Magnetic moments of EuNdC12 (Fm-3m)

The starting structure is that of EuNdB12 (Fm-3m), with B replaced by C.

VASP relaxed the atoms and the lattice in PBE+U, with PBE PAW potentials (C, Nd_3, Eu), a 520 eV cutoff, Gaussian smearing of 0.1 eV, U = 6 eV on Eu f and 6×6×6 k-points along the computed cell's own vectors. The spins are collinear and spin–orbit coupling is left out, so no moment has an orbital part. An atom's moment is the part within a sphere round it, so the atoms' moments needn't add up to the cell's. In a test, a search of spin orders like the one below ended with antiparallel spins for three in four known antiferromagnets, and with parallel ones for seven in eight ferromagnets.

Computing times, on virtual CPUs of a shared Intel Xeon server
Method | k-points | Work | Runs | Total CPU time
PBE+U (VASP) | 6×6×6 | 1 cell of 14 atoms, relaxed | 7 | 4.7 h
A total includes any relaxation, mostly from another method's geometry, and further runs for band edges, spin states, other properties or references, whose cells and meshes can differ.

A machine-learned potential finds that the relaxed structure, once disturbed, distorts and gains about 1257 meV per atom or more. The 4f electrons of Nd are frozen in the core, as in Nd³⁺, so no computed moment includes theirs. By Hund's rules the free ion has 3.27 μB, from spin and orbit together, and a crystal's field can lower that. The PBE+U formation energy is against the pure elements, each relaxed by the same method, and has no fitted corrections. In a test on known compounds, such values lay typically 0.05 eV per atom from measured enthalpies, and over 0.18 in one case of ten.

The crystal is cubic, Fm-3m (No. 225), with a = 8.218 Å. These and the sites are of the conventional cell, and the computed one has 14 atoms.

Element | Site | Position | Spin moment in PBE+U, without the 4f electrons of Nd (μB)
C | 48g | 0.0796, 1/4, 1/4 | 0.00
Nd | 4b | 0, 0, 1/2 | 0.01
Eu | 4a | 0, 0, 0 | 6.72

Property | Method and value
Net spin moment of the 14-atom cell, without the 4f electrons of Nd | PBE+U gives 7.05 μB
Formation energy | PBE+U gives 2.019 eV/atom
Volume | PBE+U gives 9.91 Å³ per atom

In PBE+U the state given has parallel spins, and no gap or one of under 0.1 eV. Its spins started with sizes of 7 μB on Eu. The crystal was first relaxed from a start with parallel spins, and two other patterns of signs were then tried at that geometry. The first state is the one given. The nearest other had antiparallel spins that cancel, and lay 2 meV per atom of Eu above it. So small a difference leaves the true order open. The relaxation kept the symmetry of the atoms and their starting spins. Any distortions of under 0.02 Å were then averaged out.

As the formation energy is positive, the crystal is unstable against its elements in this method.